Relaxed structures: LaPdSi

A uniaxial stress strained LaPdSi along [110]. Positive strain is tensile. Indices refer to the conventional cell of the ordered crystal (I41md). The atoms and the rest of the lattice relaxed, so that the only stress is the imposed one.

LaPdSi (I41md), relaxed in r2SCAN+SOC (our DFT code):
{"group": "I4_1md", "cell": {"a": 4.28, "c": 14.681}, "sites": [["La", "4a", 0, 0, 0.9998], ["Pd", "4a", 0, 0, 0.5866], ["Si", "4a", 0, 0, 0.4188]]}

LaPdSi (I41md), relaxed in OFR2 (VASP):
{"group": "I4_1md", "cell": {"a": 4.242, "c": 14.588}, "sites": [["La", "4a", 0, 0, 0.9999], ["Pd", "4a", 0, 0, 0.5865], ["Si", "4a", 0, 0, 0.4189]]}

LaPdSi (I41md), +0.75% uniaxial strain along [110], relaxed in r2SCAN (our DFT code):
{"group": "Fdd2", "cell": {"a": 6.039, "b": 6.101, "c": 14.641}, "sites": [["La", "8a", 0, 0, 0.2497], ["Pd", "8a", 0, 0, 0.8368], ["Si", "8a", 0, 0, 0.6687]]}

LaPdSi (I41md), +0.75% uniaxial strain along [110], relaxed in PBEsol (our DFT code):
{"group": "Fdd2", "cell": {"a": 5.97, "b": 6.031, "c": 14.489}, "sites": [["La", "8a", 0, 0, 0.2498], ["Pd", "8a", 0, 0, 0.8367], ["Si", "8a", 0, 0, 0.6687]]}

LaPdSi (I41md), +0.75% uniaxial strain along [110], relaxed in r2SCAN+SOC (our DFT code):
{"group": "Fdd2", "cell": {"a": 6.036, "b": 6.098, "c": 14.648}, "sites": [["La", "8a", 0, 0, 0.2497], ["Pd", "8a", 0, 0, 0.8368], ["Si", "8a", 0, 0, 0.6687]]}

LaPdSi (I41md), +0.75% uniaxial strain along [110], relaxed in OFR2 (VASP):
{"group": "Fdd2", "cell": {"a": 5.985, "b": 6.046, "c": 14.556}, "sites": [["La", "8a", 0, 0, 0.2497], ["Pd", "8a", 0, 0, 0.8367], ["Si", "8a", 0, 0, 0.6688]]}

LaPdSi (I41md), +0.75% uniaxial strain along [110], relaxed in HSE06 (our DFT code):
{"group": "Fdd2", "cell": {"a": 6.018, "b": 6.078, "c": 14.665}, "sites": [["La", "8a", 0, 0, 0.2496], ["Pd", "8a", 0, 0, 0.8367], ["Si", "8a", 0, 0, 0.6689]]}

LaPdSi (I41md), +1.5% uniaxial strain along [110], relaxed in r2SCAN (our DFT code):
{"group": "Fdd2", "cell": {"a": 6.022, "b": 6.147, "c": 14.612}, "sites": [["La", "8a", 0, 0, 0.2497], ["Pd", "8a", 0, 0, 0.837], ["Si", "8a", 0, 0, 0.6686]]}

LaPdSi (I41md), +1.5% uniaxial strain along [110], relaxed in PBEsol (our DFT code):
{"group": "Fdd2", "cell": {"a": 5.954, "b": 6.076, "c": 14.457}, "sites": [["La", "8a", 0, 0, 0.2497], ["Pd", "8a", 0, 0, 0.8369], ["Si", "8a", 0, 0, 0.6686]]}

LaPdSi (I41md), +1.5% uniaxial strain along [110], relaxed in r2SCAN+SOC (our DFT code):
{"group": "Fdd2", "cell": {"a": 6.02, "b": 6.143, "c": 14.617}, "sites": [["La", "8a", 0, 0, 0.2497], ["Pd", "8a", 0, 0, 0.8369], ["Si", "8a", 0, 0, 0.6686]]}

LaPdSi (I41md), +1.5% uniaxial strain along [110], relaxed in OFR2 (VASP):
{"group": "Fdd2", "cell": {"a": 5.967, "b": 6.091, "c": 14.521}, "sites": [["La", "8a", 0, 0, 0.2496], ["Pd", "8a", 0, 0, 0.8369], ["Si", "8a", 0, 0, 0.6687]]}

LaPdSi (I41md), +1.5% uniaxial strain along [110], relaxed in HSE06 (our DFT code):
{"group": "Fdd2", "cell": {"a": 6.004, "b": 6.123, "c": 14.632}, "sites": [["La", "8a", 0, 0, 0.2495], ["Pd", "8a", 0, 0, 0.8368], ["Si", "8a", 0, 0, 0.6688]]}

LaPdSi (I41md), +2.25% uniaxial strain along [110], relaxed in r2SCAN (our DFT code):
{"group": "Fdd2", "cell": {"a": 6.006, "b": 6.192, "c": 14.581}, "sites": [["La", "8a", 0, 0, 0.2496], ["Pd", "8a", 0, 0, 0.8371], ["Si", "8a", 0, 0, 0.6684]]}

LaPdSi (I41md), +2.25% uniaxial strain along [110], relaxed in PBEsol (our DFT code):
{"group": "Fdd2", "cell": {"a": 5.938, "b": 6.121, "c": 14.428}, "sites": [["La", "8a", 0, 0, 0.2496], ["Pd", "8a", 0, 0, 0.8371], ["Si", "8a", 0, 0, 0.6685]]}

LaPdSi (I41md), +2.25% uniaxial strain along [110], relaxed in r2SCAN+SOC (our DFT code):
{"group": "Fdd2", "cell": {"a": 6.002, "b": 6.189, "c": 14.59}, "sites": [["La", "8a", 0, 0, 0.2496], ["Pd", "8a", 0, 0, 0.8371], ["Si", "8a", 0, 0, 0.6685]]}

LaPdSi (I41md), +2.25% uniaxial strain along [110], relaxed in OFR2 (VASP):
{"group": "Fdd2", "cell": {"a": 5.953, "b": 6.136, "c": 14.495}, "sites": [["La", "8a", 0, 0, 0.2495], ["Pd", "8a", 0, 0, 0.8371], ["Si", "8a", 0, 0, 0.6686]]}

LaPdSi (I41md), +2.25% uniaxial strain along [110], relaxed in HSE06 (our DFT code):
{"group": "Fdd2", "cell": {"a": 5.992, "b": 6.169, "c": 14.595}, "sites": [["La", "8a", 0, 0, 0.2495], ["Pd", "8a", 0, 0, 0.837], ["Si", "8a", 0, 0, 0.6687]]}

LaPdSi (I41md), +2.25% uniaxial strain along [110], other dimensions held, relaxed in r2SCAN (our DFT code):
{"group": "Fdd2", "cell": {"a": 6.056, "b": 6.192, "c": 14.673}, "sites": [["La", "8a", 0, 0, 0.2496], ["Pd", "8a", 0, 0, 0.8371], ["Si", "8a", 0, 0, 0.6685]]}

LaPdSi (I41md), +2.25% uniaxial strain along [110], other dimensions held, relaxed in PBEsol (our DFT code):
{"group": "Fdd2", "cell": {"a": 5.986, "b": 6.121, "c": 14.522}, "sites": [["La", "8a", 0, 0, 0.2496], ["Pd", "8a", 0, 0, 0.837], ["Si", "8a", 0, 0, 0.6686]]}

LaPdSi (I41md), +2.25% uniaxial strain along [110], other dimensions held, relaxed in r2SCAN+SOC (our DFT code):
{"group": "Fdd2", "cell": {"a": 6.053, "b": 6.189, "c": 14.68}, "sites": [["La", "8a", 0, 0, 0.2496], ["Pd", "8a", 0, 0, 0.837], ["Si", "8a", 0, 0, 0.6686]]}

LaPdSi (I41md), +2.25% uniaxial strain along [110], other dimensions held, relaxed in OFR2 (VASP):
{"group": "Fdd2", "cell": {"a": 6.001, "b": 6.136, "c": 14.589}, "sites": [["La", "8a", 0, 0, 0.2495], ["Pd", "8a", 0, 0, 0.837], ["Si", "8a", 0, 0, 0.6687]]}

LaPdSi (I41md), +2.25% uniaxial strain along [110], other dimensions held, relaxed in HSE06 (our DFT code):
{"group": "Fdd2", "cell": {"a": 6.033, "b": 6.169, "c": 14.699}, "sites": [["La", "8a", 0, 0, 0.2495], ["Pd", "8a", 0, 0, 0.8369], ["Si", "8a", 0, 0, 0.6688]]}
